Tetragonal Tl2SiBrI5 from first principles

This crystal was built from Cs2SnBrI5 (I4mm; itself made from Cs2SnI6 by substitution) by replacing Sn by Si, then replacing Cs by Tl.

PBEsol: plane-wave DFT (our DFT code), gave the structure
B3LYP: hybrid DFT (VASP), at the PBEsol geometry
MACE-MPA-0: machine-learned potential, relaxed for itself

Computing times, on virtual CPUs of a shared Intel Xeon (Granite Rapids) server
Method | k-points | One run
PBEsol (our DFT code) | 5×5×5 | 2 min on 1 CPU
r2SCAN (our DFT code) | 5×5×5 | 65 s on 1 CPU
B3LYP (VASP) | 3×3×3 | not given
MACE-MPA-0 | n/a | under 1 s on 1 CPU
One run is the wall time to compute the 9-atom cell from scratch, at fixed geometry with those k-points, plus any analysis of its bands, orbitals and charges, which differs between methods.

A machine-learned potential finds that this structure, once disturbed, distorts and gains at least 9 meV per atom. Spin-orbit coupling is left out of the properties listed below, though the crystal holds I and Tl. The formation energy's elemental references include the Br2 molecule and the I2 molecule.

data_Tl2SiBrI5
_symmetry_space_group_name_H-M 'I4mm'
_symmetry_Int_Tables_number 107
_cell_length_a 7.681
_cell_length_b 7.681
_cell_length_c 10.458
_cell_angle_alpha 90
_cell_angle_beta 90
_cell_angle_gamma 90
loop_
_atom_site_label
_atom_site_fract_x
_atom_site_fract_y
_atom_site_fract_z
Br1 0 0 0.7598
Si1 0 0 0.9873
I1 0.255 0.255 0.4909
I2 0 0 0.2399
Tl1 0 0.5 0.2747

Si has 1 Br at 2.38 and 5 I at 2.64 to 2.66 Å.

At 0 K, PBEsol finds it unstable, with imaginary vibration at the zone centre (down to 27i cm⁻¹).

Property | Method and value
Band gap (eV) | PBEsol gives 0.00, B3LYP gives 0.98
Formation energy (eV/atom) | PBEsol gives −0.619, MACE-MPA-0 gives −0.596
Volume per atom (Å³) | PBEsol gives 34.28, MACE-MPA-0 gives 39.37
Highest TO phonon at Γ (cm⁻¹) | PBEsol gives 325, MACE-MPA-0 gives 284

It has no band gap in PBEsol.